ZnBi2O6 (C2/m)

ZnBi2O6 was built from ZnV2O6 (C2/m) by replacing V by Bi.

Method
r2SCAN: meta-GGA DFT (VASP), gave the structure

Computing times, on virtual CPUs of a shared Intel Xeon server
Method | k-points | One run
r2SCAN (VASP) | 9×9×5 | 3.5 min on 16 CPUs
rSCAN (VASP) | 9×9×5 | 8.9 min on 8 CPUs
One run is the wall time to compute the 9-atom cell from scratch, at fixed geometry with those k-points, plus any analysis of its bands, orbitals and charges, which differs between methods.

A machine-learned potential finds that this structure, once disturbed, distorts and gains at least 94 meV per atom. The density of states is a broadened average over interpolated bands, and can be 20% or more from the value at the Fermi level itself.

Structure
The crystal is monoclinic (C2/m). Its primitive cell in POSCAR format:
ZnBi2O6
1.0
5.2262 -1.9984 -0.0305
5.2262 1.9984 -0.0305
-2.8178 0 5.7903
O Bi Zn
6 2 1
Direct
0.9946 0.9946 0.6977
0.0054 0.0054 0.3023
0.2963 0.2963 0.4262
0.7037 0.7037 0.5738
0.36 0.36 0.9528
0.64 0.64 0.0472
0.1812 0.1812 0.6552
0.8188 0.8188 0.3448
0 0 0

Properties
Formation energy (eV/atom): r2SCAN gives −0.906
Volume per atom (Å³): r2SCAN gives 13.40
Density of states at E_F (states/eV per atom): r2SCAN gives 0.11

It has no band gap in r2SCAN, and the states at the Fermi level are mainly O p. Local-orbital LDA in the program SIESTA has no result, as it relaxes the crystal to another structure. The machine-learned potential MACE-MPA-0 has no result, as it relaxes the parent to another structure.

Experiment
A sample of this composition has been made, with a cell that fits P42/mnm (quoted by Rahman et al., 2016).